Relaxed structures: Ag2HgSnS2Se2

The Sn and Hg atoms of Ag2HgSnS2Se2 were arranged in different patterns on the sites that they share. All patterns used one cell of 24 atoms with 6 of these sites, and the atoms and the lattice relaxed.

Ag2HgSnS2Se2 (P1), relaxed in r2SCAN (VASP):
24
Lattice="4.1678 -2.9373 5.3319 -2.5651 5.8743 5.3182 -6.733 -8.8117 -0.0133" pbc="T T T"
Ag -4.111 -2.998 1.52
S -6.107 -7.399 1.968
Sn -1.283 -5.803 2.659
Sn -1.283 0.071 2.659
S -3.192 -4.462 3.337
S -3.192 1.413 3.337
Ag -5.187 -5.936 3.785
Ag 1.546 -2.998 3.798
Se -0.449 -7.265 4.593
Se -7.182 -4.328 4.58
Se -0.449 -1.391 4.593
Hg -2.565 -8.722 5.319
Hg -2.565 -2.848 5.318
Hg -2.565 3.027 5.318
Se -4.681 -7.265 6.044
Se -4.681 -1.391 6.044
Se 2.052 -4.328 6.057
Ag -6.676 -2.998 6.839
Ag 0.057 -0.06 6.852
S -1.939 -4.462 7.3
S -1.939 1.413 7.3
Sn -3.848 -5.803 7.978
S -5.757 -4.462 8.655
Ag -1.02 -2.998 9.117

Ag2HgSnS2Se2 (P1), P1 order with 67% unlike pairs, relaxed in r2SCAN (VASP):
24
Lattice="4.2601 -2.9258 5.3313 -2.5375 5.8371 5.2917 -6.8129 -8.7747 -0.0179" pbc="T T T"
Ag -4.148 -2.919 1.559
S -6.236 -7.485 2.092
Sn -1.406 0 2.634
S -3.292 1.36 3.278
S -3.287 -4.444 3.363
Ag 1.607 -2.938 3.695
Ag -5.347 -5.837 3.811
Se -7.409 -4.316 4.495
Se -0.663 -1.61 4.599
Se -0.34 -7.43 4.822
Sn -2.793 -3.026 5.233
Hg -2.643 2.86 5.383
Hg -2.487 -8.701 5.455
Se -4.728 -7.314 5.953
Se 2.063 -4.301 5.971
Se -4.657 -1.501 5.967
Ag -6.745 -3.013 6.712
Ag 0.081 -0.141 6.741
S -2.058 -4.452 7.159
S -1.801 1.419 7.226
Sn -4.033 -5.836 7.915
Hg -3.58 -0.076 8.139
S -5.8 -4.36 8.631
Ag -0.979 -3.122 9.052

Ag2HgSnS2Se2 (P1), P1 order with 67% unlike pairs, relaxed in PBEsol (VASP):
24
Lattice="4.1192 -2.9256 5.2611 -2.5306 5.8184 5.2735 -6.6691 -8.759 0.0558" pbc="T T T"
Ag -4.087 -2.908 1.583
S -6.069 -7.435 2.128
Sn -1.376 0.001 2.621
S -3.288 -4.442 3.346
Ag 1.484 -2.946 3.741
Ag -5.273 -5.837 3.864
Se -7.27 -4.334 4.587
Se -0.638 -1.582 4.622
Se -0.379 -7.38 4.786
Sn -2.765 -3.032 5.233
Hg -2.468 -8.752 5.39
Hg -2.603 2.809 5.35
Se -4.682 -7.333 5.927
Se 1.957 -4.345 5.91
Se -4.658 -1.5 5.943
Ag -6.648 -3.007 6.749
Ag 0.036 -0.102 6.704
S -2.038 -4.446 7.184
S -1.822 1.404 7.234
Sn -4.014 -5.857 7.907
Hg -3.642 -0.081 8.065
S 0.843 -1.56 8.529
S -5.815 -4.394 8.621
Ag -1.053 -3.076 9.028

Ag2HgSnS2Se2 (P1), P1 order with 50% unlike pairs, relaxed in r2SCAN (VASP):
24
Lattice="4.2221 -2.9401 5.3237 -2.5607 5.8898 5.3343 -6.7472 -8.8026 -0.0129" pbc="T T T"
S -6.064 -7.51 2.136
Sn -1.234 -0.043 2.748
Hg -1.675 -6.102 2.764
S -3.451 -4.42 3.235
S -3.194 1.488 3.281
Ag 1.452 -2.765 3.514
Ag -5.209 -5.997 3.982
Se -0.308 -7.251 4.612
Se -7.327 -4.439 4.704
Se -0.639 -1.587 4.657
Hg -3.059 -3.136 5.31
Sn -2.622 2.869 5.329
Hg -2.178 -8.762 5.514
Se 2.165 -4.319 5.925
Se -4.875 -1.426 5.891
Se -4.52 -7.417 6.112
Ag -0.027 0.069 6.608
Ag 0.071 -5.807 6.76
Ag -6.59 -3.076 6.979
S -2.015 1.5 7.179
S -1.98 -4.472 7.296
Sn -3.85 -5.848 8
S -5.662 -4.488 8.826
Ag -0.99 -2.949 9.022

Ag2HgSnS2Se2 (P1), P1 order with 50% unlike pairs, relaxed in PBEsol (VASP):
24
Lattice="4.0575 -2.9132 5.2141 -2.5803 5.9271 5.3695 -6.5749 -8.7916 0.021" pbc="T T T"
S -5.911 -7.431 2.115
Hg -1.573 -5.974 2.652
Sn -1.247 0.003 2.716
S -3.396 -4.41 3.265
Ag 1.37 -2.876 3.595
Ag -5.187 -5.929 3.951
Se -0.358 -7.232 4.563
Se -0.595 -1.522 4.659
Se -7.176 -4.387 4.753
Hg -2.883 -3.015 5.238
Hg -2.298 -8.729 5.34
Sn -2.657 2.892 5.343
Se 1.973 -4.33 5.848
Se -4.786 -1.435 5.93
Se -4.535 -7.342 6.041
Ag -0.056 -5.831 6.69
Ag -0.088 0.067 6.657
Ag -6.582 -2.996 6.933
S -2.011 1.515 7.218
S -1.953 -4.388 7.264
Sn -3.855 -5.762 7.935
S 0.825 -1.441 8.526
S -5.704 -4.414 8.752
Ag -1.132 -2.91 9.048
